Relaxed structures: Ti2Pt2GeSi

In Ti2Pt2GeSi, every Pt atom was replaced by Ni or Pd. Each began in the structure of Ti2Pt2GeSi, and the atoms and the lattice relaxed within its symmetry.

Ti2Pt2GeSi (R3m), relaxed in r2SCAN (our DFT code):
{"group": "R3m", "cell": {"a": 4.175, "c": 20.478}, "sites": [["Ge", "3a", 0, 0, 0.7496], ["Pt", "3a", 0, 0, 0.1271], ["Pt", "3a", 0, 0, 0.6232], ["Si", "3a", 0, 0, 0.2501], ["Ti", "3a", 0, 0, 0.5003], ["Ti", "3a", 0, 0, 0.9997]]}

Ti2Pt2GeSi (R3m), relaxed in LDA (Quantum ESPRESSO):
{"group": "R3m", "cell": {"a": 4.124, "c": 20.226}, "sites": [["Ge", "3a", 0, 0, 0.7496], ["Pt", "3a", 0, 0, 0.127], ["Pt", "3a", 0, 0, 0.6232], ["Si", "3a", 0, 0, 0.2502], ["Ti", "3a", 0, 0, 0.5002], ["Ti", "3a", 0, 0, 0.9998]]}

Ti2Pt2GeSi (R3m), relaxed in WC (SIESTA):
{"group": "R3m", "cell": {"a": 4.17, "c": 20.458}, "sites": [["Ge", "3a", 0, 0, 0.2505], ["Pt", "3a", 0, 0, 0.377], ["Pt", "3a", 0, 0, 0.8728], ["Si", "3a", 0, 0, 0.7498], ["Ti", "3a", 0, 0, 0.0003], ["Ti", "3a", 0, 0, 0.4997]]}

Ti2Ni2GeSi (R3m), relaxed in r2SCAN (our DFT code):
{"group": "R3m", "cell": {"a": 3.945, "c": 19.338}, "sites": [["Ge", "3a", 0, 0, 0.7499], ["Ni", "3a", 0, 0, 0.1268], ["Ni", "3a", 0, 0, 0.6233], ["Si", "3a", 0, 0, 0.2499], ["Ti", "3a", 0, 0, 0.5006], ["Ti", "3a", 0, 0, 0.9994]]}

Ti2Ni2GeSi (R3m), relaxed in PBEsol (our DFT code):
{"group": "R3m", "cell": {"a": 3.927, "c": 19.251}, "sites": [["Ge", "3a", 0, 0, 0.2501], ["Ni", "3a", 0, 0, 0.3766], ["Ni", "3a", 0, 0, 0.8732], ["Si", "3a", 0, 0, 0.75], ["Ti", "3a", 0, 0, 0.0006], ["Ti", "3a", 0, 0, 0.4994]]}

Ti2Ni2GeSi (R3m), relaxed in LDA (Quantum ESPRESSO):
{"group": "R3m", "cell": {"a": 3.891, "c": 19.073}, "sites": [["Ge", "3a", 0, 0, 0.7499], ["Ni", "3a", 0, 0, 0.1267], ["Ni", "3a", 0, 0, 0.6234], ["Si", "3a", 0, 0, 0.25], ["Ti", "3a", 0, 0, 0.5005], ["Ti", "3a", 0, 0, 0.9995]]}

Ti2Ni2GeSi (R3m), relaxed in WC (SIESTA):
{"group": "R3m", "cell": {"a": 3.941, "c": 19.318}, "sites": [["Ge", "3a", 0, 0, 0.2501], ["Ni", "3a", 0, 0, 0.3767], ["Ni", "3a", 0, 0, 0.8731], ["Si", "3a", 0, 0, 0.75], ["Ti", "3a", 0, 0, 0.0007], ["Ti", "3a", 0, 0, 0.4994]]}

Ti2Pd2GeSi (R3m), relaxed in PBEsol (our DFT code):
{"group": "R3m", "cell": {"a": 4.133, "c": 20.267}, "sites": [["Ge", "3a", 0, 0, 0.7495], ["Pd", "3a", 0, 0, 0.1269], ["Pd", "3a", 0, 0, 0.6233], ["Si", "3a", 0, 0, 0.2503], ["Ti", "3a", 0, 0, 0.5003], ["Ti", "3a", 0, 0, 0.9997]]}

Ti2Pd2GeSi (R3m), relaxed in LDA (Quantum ESPRESSO):
{"group": "R3m", "cell": {"a": 4.099, "c": 20.101}, "sites": [["Ge", "3a", 0, 0, 0.2505], ["Pd", "3a", 0, 0, 0.3767], ["Pd", "3a", 0, 0, 0.8732], ["Si", "3a", 0, 0, 0.7497], ["Ti", "3a", 0, 0, 0.0002], ["Ti", "3a", 0, 0, 0.4998]]}

Ti2Pd2GeSi (R3m), relaxed in WC (SIESTA):
{"group": "R3m", "cell": {"a": 4.146, "c": 20.332}, "sites": [["Ge", "3a", 0, 0, 0.7495], ["Pd", "3a", 0, 0, 0.127], ["Pd", "3a", 0, 0, 0.6232], ["Si", "3a", 0, 0, 0.2504], ["Ti", "3a", 0, 0, 0.5003], ["Ti", "3a", 0, 0, 0.9997]]}

Ti2Ni2GeSi (R3m), held on the lattice of Ti2Pt2GeSi, relaxed in r2SCAN (our DFT code):
{"group": "R3m", "cell": {"a": 4.175, "c": 20.479}, "sites": [["Ge", "3a", 0, 0, 0.7503], ["Ni", "3a", 0, 0, 0.1273], ["Ni", "3a", 0, 0, 0.623], ["Si", "3a", 0, 0, 0.2495], ["Ti", "3a", 0, 0, 0.501], ["Ti", "3a", 0, 0, 0.9989]]}

Ti2Ni2GeSi (R3m), held on the lattice of Ti2Pt2GeSi, relaxed in PBEsol (our DFT code):
{"group": "R3m", "cell": {"a": 4.156, "c": 20.384}, "sites": [["Ge", "3a", 0, 0, 0.7502], ["Ni", "3a", 0, 0, 0.1271], ["Ni", "3a", 0, 0, 0.6231], ["Si", "3a", 0, 0, 0.2496], ["Ti", "3a", 0, 0, 0.501], ["Ti", "3a", 0, 0, 0.9989]]}

Ti2Ni2GeSi (R3m), held on the lattice of Ti2Pt2GeSi, relaxed in LDA (Quantum ESPRESSO):
{"group": "R3m", "cell": {"a": 4.124, "c": 20.226}, "sites": [["Ge", "3a", 0, 0, 0.7502], ["Ni", "3a", 0, 0, 0.1271], ["Ni", "3a", 0, 0, 0.6231], ["Si", "3a", 0, 0, 0.2496], ["Ti", "3a", 0, 0, 0.5009], ["Ti", "3a", 0, 0, 0.999]]}

Ti2Ni2GeSi (R3m), held on the lattice of Ti2Pt2GeSi, relaxed in WC (SIESTA):
{"group": "R3m", "cell": {"a": 4.17, "c": 20.458}, "sites": [["Ge", "3a", 0, 0, 0.7503], ["Ni", "3a", 0, 0, 0.1273], ["Ni", "3a", 0, 0, 0.6229], ["Si", "3a", 0, 0, 0.2496], ["Ti", "3a", 0, 0, 0.501], ["Ti", "3a", 0, 0, 0.9988]]}
